Relaxed structures: Zr3NbCN3

In Zr3NbCN3, every Zr atom was replaced by Ti, Mo or Hf. Each began in the structure of Zr3NbCN3, and the atoms and the lattice relaxed within its symmetry.

Zr3NbCN3 (Amm2), relaxed in PBEsol (our DFT code):
{"group": "Amm2", "cell": {"a": 3.211, "b": 6.414, "c": 9.064}, "sites": [["C", "2a", 0, 0, 0.0028], ["N", "2a", 0, 0, 0.4984], ["N", "4e", 0.5, 0.2465, 0.2499], ["Nb", "2a", 0, 0, 0.2431], ["Zr", "2a", 0, 0, 0.7545], ["Zr", "4e", 0.5, 0.2499, 0.0007]]}

Zr3NbCN3 (Amm2), relaxed in TM (VASP):
{"group": "Amm2", "cell": {"a": 3.228, "b": 6.451, "c": 9.119}, "sites": [["C", "2a", 0, 0, 0.0025], ["N", "2a", 0, 0, 0.4988], ["N", "4e", 0.5, 0.2471, 0.2499], ["Nb", "2a", 0, 0, 0.2418], ["Zr", "2a", 0, 0, 0.7553], ["Zr", "4e", 0.5, 0.2491, 0.0009]]}

Zr3NbCN3 (Amm2), relaxed in HSE06 (our DFT code):
{"group": "Amm2", "cell": {"a": 3.208, "b": 6.437, "c": 9.108}, "sites": [["C", "2a", 0, 0, 0.0015], ["N", "2a", 0, 0, 0.4998], ["N", "4e", 0.5, 0.2474, 0.2498], ["Nb", "2a", 0, 0, 0.2398], ["Zr", "2a", 0, 0, 0.7569], ["Zr", "4e", 0.5, 0.249, 0.0012]]}

Ti3NbCN3 (Amm2), relaxed in PBEsol (our DFT code):
{"group": "Amm2", "cell": {"a": 3.016, "b": 6.048, "c": 8.558}, "sites": [["C", "2a", 0, 0, 0.9967], ["N", "2a", 0, 0, 0.503], ["N", "4e", 0.5, 0.2421, 0.7497], ["Nb", "2a", 0, 0, 0.2457], ["Ti", "2a", 0, 0, 0.7543], ["Ti", "4e", 0.5, 0.2474, 0.0005]]}

Ti3NbCN3 (Amm2), relaxed in TM (VASP):
{"group": "Amm2", "cell": {"a": 3.034, "b": 6.091, "c": 8.62}, "sites": [["C", "2a", 0, 0, 0.9969], ["N", "2a", 0, 0, 0.503], ["N", "4e", 0.5, 0.242, 0.7496], ["Nb", "2a", 0, 0, 0.2446], ["Ti", "2a", 0, 0, 0.755], ["Ti", "4e", 0.5, 0.2463, 0.0007]]}

Mo3NbCN3 (Amm2), unstable to distortion according to a learned potential, relaxed in PBEsol (our DFT code):
{"group": "Amm2", "cell": {"a": 2.998, "b": 5.985, "c": 9.04}, "sites": [["C", "2a", 0, 0, 0.9772], ["Mo", "2a", 0, 0, 0.734], ["Mo", "4e", 0.5, 0.2426, 0.0245], ["N", "2a", 0, 0, 0.4743], ["N", "4e", 0.5, 0.2458, 0.7637], ["Nb", "2a", 0, 0, 0.2382]]}

Mo3NbCN3 (Amm2), unstable to distortion according to a learned potential, relaxed in TM (VASP):
{"group": "Amm2", "cell": {"a": 3.013, "b": 6.018, "c": 9.101}, "sites": [["C", "2a", 0, 0, 0.9766], ["Mo", "2a", 0, 0, 0.7331], ["Mo", "4e", 0.5, 0.2411, 0.0247], ["N", "2a", 0, 0, 0.4739], ["N", "4e", 0.5, 0.247, 0.7651], ["Nb", "2a", 0, 0, 0.2368]]}

Hf3NbCN3 (Amm2), relaxed in TM (VASP):
{"group": "Amm2", "cell": {"a": 3.188, "b": 6.382, "c": 9.017}, "sites": [["C", "2a", 0, 0, 0.9995], ["Hf", "2a", 0, 0, 0.755], ["Hf", "4e", 0.5, 0.2481, 0.0008], ["N", "2a", 0, 0, 0.5023], ["N", "4e", 0.5, 0.2457, 0.7493], ["Nb", "2a", 0, 0, 0.2429]]}

Hf3NbCN3 (Amm2), relaxed in HSE06 (our DFT code):
{"group": "Amm2", "cell": {"a": 3.185, "b": 6.402, "c": 9.054}, "sites": [["C", "2a", 0, 0, 0.9991], ["Hf", "2a", 0, 0, 0.7564], ["Hf", "4e", 0.5, 0.248, 0.0013], ["N", "2a", 0, 0, 0.5023], ["N", "4e", 0.5, 0.2465, 0.7494], ["Nb", "2a", 0, 0, 0.2409]]}

Mo3NbCN3 (Amm2), held on the lattice of Zr3NbCN3, relaxed in r2SCAN (our DFT code):
{"group": "Amm2", "cell": {"a": 3.234, "b": 6.466, "c": 9.142}, "sites": [["C", "2a", 0, 0, 0.0106], ["Mo", "2a", 0, 0, 0.7619], ["Mo", "4e", 0.5, 0.2172, 0.9762], ["N", "2a", 0, 0, 0.5082], ["N", "4e", 0.5, 0.2477, 0.7475], ["Nb", "2a", 0, 0, 0.2719]]}

Mo3NbCN3 (Amm2), held on the lattice of Zr3NbCN3, relaxed in PBEsol (our DFT code):
{"group": "Amm2", "cell": {"a": 3.211, "b": 6.414, "c": 9.064}, "sites": [["C", "2a", 0, 0, 0.0107], ["Mo", "2a", 0, 0, 0.7622], ["Mo", "4e", 0.5, 0.224, 0.9778], ["N", "2a", 0, 0, 0.5135], ["N", "4e", 0.5, 0.2445, 0.7445], ["Nb", "2a", 0, 0, 0.269]]}

Mo3NbCN3 (Amm2), held on the lattice of Zr3NbCN3, relaxed in TM (VASP):
{"group": "Amm2", "cell": {"a": 3.229, "b": 6.451, "c": 9.119}, "sites": [["C", "2a", 0, 0, 0.0113], ["Mo", "2a", 0, 0, 0.7646], ["Mo", "4e", 0.5, 0.2242, 0.9783], ["N", "2a", 0, 0, 0.5134], ["N", "4e", 0.5, 0.246, 0.7421], ["Nb", "2a", 0, 0, 0.27]]}
